Orthorhombic Cs2PbSi from first principles

This crystal was built from Cs2ZnSi (Cmcm) by replacing Zn by Pb.

How was it computed?
We optimised the atoms and lattice with plane-wave PBEsol in our DFT code, keeping the symmetry. We then ran the hybrid HSE06 (our DFT code) on the result.

Computing times, on virtual CPUs of a shared Intel Xeon server
Method | k-points | One run
PBEsol (our DFT code) | 6×6×6 | 2.1 min on 1 CPU
r2SCAN (VASP) | 6×6×6 | not given
HSE06 (our DFT code) | 6×6×6 | 92 s on 8 CPUs
One run is the wall time to compute the 8-atom cell from scratch, at fixed geometry with those k-points, plus any analysis of its bands, orbitals and charges, which differs between methods.

A machine-learned potential finds that this structure, once disturbed, distorts and gains at least 107 meV per atom. HSE06 tends to make a metal's bands too wide and its moments too large, so a GGA is often nearer to measurement. The density of states is a broadened average over interpolated bands, and can be 20% or more from the value at the Fermi level itself.

Where are the atoms?
The crystal is orthorhombic (Cmcm). Its primitive cell in extended XYZ format, in Å:
8
Lattice="2.3948 -6.5381 0 6.961 0.1642 0 0 0 7.189" pbc="T T T"
Si 5.852 -1.463 1.797
Si 3.504 -4.911 5.392
Pb 0 0 0
Pb 0 0 3.594
Cs 5.723 -5.202 1.797
Cs 3.633 -1.171 5.392
Cs 6.936 -3.422 5.392
Cs 2.42 -2.952 1.797

What is known of its stability?
At 0 K, PBEsol finds it unstable, with imaginary vibration at the zone centre (down to 98i cm⁻¹). In PBEsol it is unstable against its elements.

What does the calculation predict?
Property | Method and value
Formation energy (eV/atom) | PBEsol gives 0.117
Volume per atom (Å³) | PBEsol gives 41.25
Density of states at E_F (states/eV per atom) | PBEsol gives 0.73, HSE06 gives 0.49
Highest phonon at Γ (cm⁻¹) | PBEsol gives 238

It has no band gap in PBEsol, and the states at the Fermi level are mainly Si p and Pb p. It has none in HSE06 either. Local-orbital optB88-vdW in the program CP2K disagrees on the volume per atom, giving 46.71 Å³. The machine-learned potential PET-OMat-S has no result, as it relaxes the crystal to another structure.